Relaxed structures: Ga3B2As5

In Ga3B2As5, every As atom was replaced by P or Sb. Each began in the structure of Ga3B2As5, and the atoms and the lattice relaxed within its symmetry.

Ga3B2As5 (R3m), relaxed in r2SCAN:
{"group": "R3m", "cell": {"a": 3.764, "c": 46.569}, "sites": [["As", "3a", 0, 0, 0.0466], ["As", "3a", 0, 0, 0.2496], ["As", "3a", 0, 0, 0.4522], ["As", "3a", 0, 0, 0.6412], ["As", "3a", 0, 0, 0.8581], ["B", "3a", 0, 0, 0.2052], ["B", "3a", 0, 0, 0.5968], ["Ga", "3a", 0, 0, 0.4001], ["Ga", "3a", 0, 0, 0.8056], ["Ga", "3a", 0, 0, 0.9946]]}

Ga3B2As5 (R3m), relaxed in r2SCAN+rVV10:
{"group": "R3m", "cell": {"a": 3.751, "c": 46.453}, "sites": [["As", "3a", 0, 0, 0.1419], ["As", "3a", 0, 0, 0.3588], ["As", "3a", 0, 0, 0.5479], ["As", "3a", 0, 0, 0.7504], ["As", "3a", 0, 0, 0.9534], ["B", "3a", 0, 0, 0.4032], ["B", "3a", 0, 0, 0.7948], ["Ga", "3a", 0, 0, 0.0053], ["Ga", "3a", 0, 0, 0.1944], ["Ga", "3a", 0, 0, 0.5999]]}

Ga3B2P5 (R3m), relaxed in r2SCAN:
{"group": "R3m", "cell": {"a": 3.602, "c": 44.676}, "sites": [["B", "3a", 0, 0, 0.4034], ["B", "3a", 0, 0, 0.7944], ["Ga", "3a", 0, 0, 0.0057], ["Ga", "3a", 0, 0, 0.1939], ["Ga", "3a", 0, 0, 0.5998], ["P", "3a", 0, 0, 0.1413], ["P", "3a", 0, 0, 0.3595], ["P", "3a", 0, 0, 0.5477], ["P", "3a", 0, 0, 0.7506], ["P", "3a", 0, 0, 0.9536]]}

Ga3B2P5 (R3m), relaxed in PBEsol:
{"group": "R3m", "cell": {"a": 3.583, "c": 44.613}, "sites": [["B", "3a", 0, 0, 0.4037], ["B", "3a", 0, 0, 0.7944], ["Ga", "3a", 0, 0, 0.0058], ["Ga", "3a", 0, 0, 0.1935], ["Ga", "3a", 0, 0, 0.5997], ["P", "3a", 0, 0, 0.141], ["P", "3a", 0, 0, 0.3599], ["P", "3a", 0, 0, 0.5476], ["P", "3a", 0, 0, 0.7506], ["P", "3a", 0, 0, 0.9538]]}

Ga3B2P5 (R3m), relaxed in r2SCAN+rVV10:
{"group": "R3m", "cell": {"a": 3.592, "c": 44.598}, "sites": [["B", "3a", 0, 0, 0.4035], ["B", "3a", 0, 0, 0.7945], ["Ga", "3a", 0, 0, 0.0056], ["Ga", "3a", 0, 0, 0.1938], ["Ga", "3a", 0, 0, 0.5998], ["P", "3a", 0, 0, 0.1413], ["P", "3a", 0, 0, 0.3595], ["P", "3a", 0, 0, 0.5477], ["P", "3a", 0, 0, 0.7506], ["P", "3a", 0, 0, 0.9536]]}

Ga3B2Sb5 (R3m), relaxed in r2SCAN:
{"group": "R3m", "cell": {"a": 4.088, "c": 50.574}, "sites": [["B", "3a", 0, 0, 0.2046], ["B", "3a", 0, 0, 0.5965], ["Ga", "3a", 0, 0, 0.4002], ["Ga", "3a", 0, 0, 0.8055], ["Ga", "3a", 0, 0, 0.995], ["Sb", "3a", 0, 0, 0.0469], ["Sb", "3a", 0, 0, 0.2497], ["Sb", "3a", 0, 0, 0.4522], ["Sb", "3a", 0, 0, 0.6418], ["Sb", "3a", 0, 0, 0.8577]]}

Ga3B2Sb5 (R3m), relaxed in r2SCAN+rVV10:
{"group": "R3m", "cell": {"a": 4.07, "c": 50.405}, "sites": [["B", "3a", 0, 0, 0.2046], ["B", "3a", 0, 0, 0.5965], ["Ga", "3a", 0, 0, 0.4003], ["Ga", "3a", 0, 0, 0.8056], ["Ga", "3a", 0, 0, 0.995], ["Sb", "3a", 0, 0, 0.0468], ["Sb", "3a", 0, 0, 0.2497], ["Sb", "3a", 0, 0, 0.4521], ["Sb", "3a", 0, 0, 0.6417], ["Sb", "3a", 0, 0, 0.8577]]}

Ga3B2P5 (R3m), held on the lattice of Ga3B2As5, relaxed in r2SCAN:
{"group": "R3m", "cell": {"a": 3.764, "c": 46.573}, "sites": [["B", "3a", 0, 0, 0.4027], ["B", "3a", 0, 0, 0.7937], ["Ga", "3a", 0, 0, 0.0063], ["Ga", "3a", 0, 0, 0.1945], ["Ga", "3a", 0, 0, 0.6004], ["P", "3a", 0, 0, 0.1413], ["P", "3a", 0, 0, 0.3593], ["P", "3a", 0, 0, 0.5476], ["P", "3a", 0, 0, 0.7506], ["P", "3a", 0, 0, 0.9535]]}

Ga3B2P5 (R3m), held on the lattice of Ga3B2As5, relaxed in PBEsol:
{"group": "R3m", "cell": {"a": 3.748, "c": 46.531}, "sites": [["B", "3a", 0, 0, 0.2064], ["B", "3a", 0, 0, 0.597], ["Ga", "3a", 0, 0, 0.3996], ["Ga", "3a", 0, 0, 0.8058], ["Ga", "3a", 0, 0, 0.9936], ["P", "3a", 0, 0, 0.0463], ["P", "3a", 0, 0, 0.2494], ["P", "3a", 0, 0, 0.4525], ["P", "3a", 0, 0, 0.6403], ["P", "3a", 0, 0, 0.859]]}

Ga3B2P5 (R3m), held on the lattice of Ga3B2As5, relaxed in r2SCAN+rVV10:
{"group": "R3m", "cell": {"a": 3.751, "c": 46.452}, "sites": [["B", "3a", 0, 0, 0.2062], ["B", "3a", 0, 0, 0.5972], ["Ga", "3a", 0, 0, 0.3996], ["Ga", "3a", 0, 0, 0.8055], ["Ga", "3a", 0, 0, 0.9938], ["P", "3a", 0, 0, 0.0465], ["P", "3a", 0, 0, 0.2494], ["P", "3a", 0, 0, 0.4524], ["P", "3a", 0, 0, 0.6407], ["P", "3a", 0, 0, 0.8586]]}
